Relaxed structures: KNi2Sb2P2

The amount of Al in KNi2Sb2P2 was varied, by putting it in place of one Ni atom in cells of 28 and 14 atoms. In each cell the atoms and the lattice relaxed.

KNi2Sb2P2 (Immm), relaxed in optB88-vdW (CP2K):
{"group": "Immm", "cell": {"a": 6.38, "b": 7.065, "c": 7.306}, "sites": [["K", "2a", 0, 0, 0], ["Ni", "4f", 0.1961, 0.5, 0], ["P", "4j", 0, 0.5, 0.2427], ["Sb", "4h", 0, 0.235, 0.5]]}

Al substituting for Ni in KNi2Sb2P2 (Immm), 12.5% Al, relaxed in r2SCAN (VASP):
{"group": "Fmm2", "cell": {"a": 14.09, "b": 14.452, "c": 12.529}, "sites": [["Al", "4a", 0, 0, 0.4039], ["K", "8c", 0, 0.2489, 0.7517], ["K", "8d", 0.2475, 0, 0.9966], ["Ni", "4a", 0, 0, 0.0962], ["Ni", "4a", 0, 0, 0.6003], ["Ni", "4a", 0, 0, 0.8984], ["Ni", "8b", 0.25, 0.25, 0.151], ["Ni", "8b", 0.25, 0.25, 0.3488], ["P", "8c", 0, 0.1221, 0.9969], ["P", "8c", 0, 0.1307, 0.5178], ["P", "16e", 0.2473, 0.1286, 0.7497], ["Sb", "8d", 0.1193, 0, 0.7502], ["Sb", "8d", 0.1241, 0, 0.2383], ["Sb", "16e", 0.1334, 0.2468, 0]]}

Al substituting for Ni in KNi2Sb2P2 (Immm), 12.5% Al, relaxed in PBEsol (VASP):
{"group": "Fmm2", "cell": {"a": 14.002, "b": 14.423, "c": 12.495}, "sites": [["Al", "4a", 0, 0, 0.404], ["K", "8c", 0, 0.2495, 0.7519], ["K", "8d", 0.2476, 0, 0.9962], ["Ni", "4a", 0, 0, 0.0962], ["Ni", "4a", 0, 0, 0.6004], ["Ni", "4a", 0, 0, 0.8983], ["Ni", "8b", 0.25, 0.25, 0.1508], ["Ni", "8b", 0.25, 0.25, 0.3489], ["P", "8c", 0, 0.1221, 0.9969], ["P", "8c", 0, 0.1313, 0.5191], ["P", "16e", 0.2471, 0.1287, 0.7496], ["Sb", "8d", 0.1188, 0, 0.7501], ["Sb", "8d", 0.1241, 0, 0.2376], ["Sb", "16e", 0.1339, 0.2466, 0.9999]]}

Al substituting for Ni in KNi2Sb2P2 (Immm), 12.5% Al, relaxed in optB88-vdW (CP2K):
{"group": "Fmm2", "cell": {"a": 14.451, "b": 14.642, "c": 12.695}, "sites": [["Al", "4a", 0, 0, 0.4037], ["K", "8c", 0, 0.2474, 0.7517], ["K", "8d", 0.2459, 0, 0.9971], ["Ni", "4a", 0, 0, 0.0939], ["Ni", "4a", 0, 0, 0.6008], ["Ni", "4a", 0, 0, 0.8977], ["Ni", "8b", 0.25, 0.25, 0.1516], ["Ni", "8b", 0.25, 0.25, 0.3489], ["P", "8c", 0, 0.1221, 0.9956], ["P", "8c", 0, 0.1301, 0.5177], ["P", "16e", 0.2481, 0.1288, 0.7503], ["Sb", "8d", 0.1198, 0, 0.7498], ["Sb", "8d", 0.1222, 0, 0.2388], ["Sb", "16e", 0.1336, 0.2472, 0]]}

Al substituting for Ni in KNi2Sb2P2 (Immm), 25% Al, relaxed in r2SCAN (VASP):
14
Lattice="0 0 6.3005 7.1533 0 0 0 7.2234 0" pbc="T T T"
K 0 0 0.024
Ni 3.577 0 1.257
Al 0 3.612 1.911
K 3.577 3.612 3.081
Sb 1.934 0 3.151
Sb 5.219 0 3.151
P 0 1.723 3.303
P 0 5.5 3.303
Ni 0 3.612 4.396
Ni 3.577 0 5.047
Sb 1.783 3.612 6.167
Sb 5.37 3.612 6.167
P 3.577 1.745 6.298
P 3.577 5.478 6.298

Al substituting for Ni in KNi2Sb2P2 (Immm), 25% Al, relaxed in PBEsol (VASP):
14
Lattice="0 0 6.2786 7.1204 0 0 0 7.2102 0" pbc="T T T"
K 0 0 0.031
Ni 3.56 0 1.246
Al 0 3.605 1.907
Sb 1.934 0 3.134
Sb 5.186 0 3.134
K 3.56 3.605 3.06
P 0 1.711 3.32
P 0 5.499 3.32
Ni 0 3.605 4.383
Ni 3.56 0 5.022
Sb 1.773 3.605 6.137
Sb 5.348 3.605 6.137
P 3.56 1.742 6.269
P 3.56 5.468 6.269

Al substituting for Ni in KNi2Sb2P2 (Immm), 25% Al, relaxed in optB88-vdW (CP2K):
14
Lattice="0 0 6.3698 7.3311 0 0 0 7.3365 0" pbc="T T T"
K 0 0 0.027
P 3.666 1.772 0.022
P 3.666 5.565 0.022
Ni 3.666 0 1.285
Al 0 3.668 1.903
K 3.666 3.668 3.111
Sb 1.984 0 3.195
Sb 5.347 0 3.195
P 0 1.757 3.325
P 0 5.579 3.325
Ni 0 3.668 4.413
Ni 3.666 0 5.13
Sb 1.814 3.668 6.226
Sb 5.517 3.668 6.226
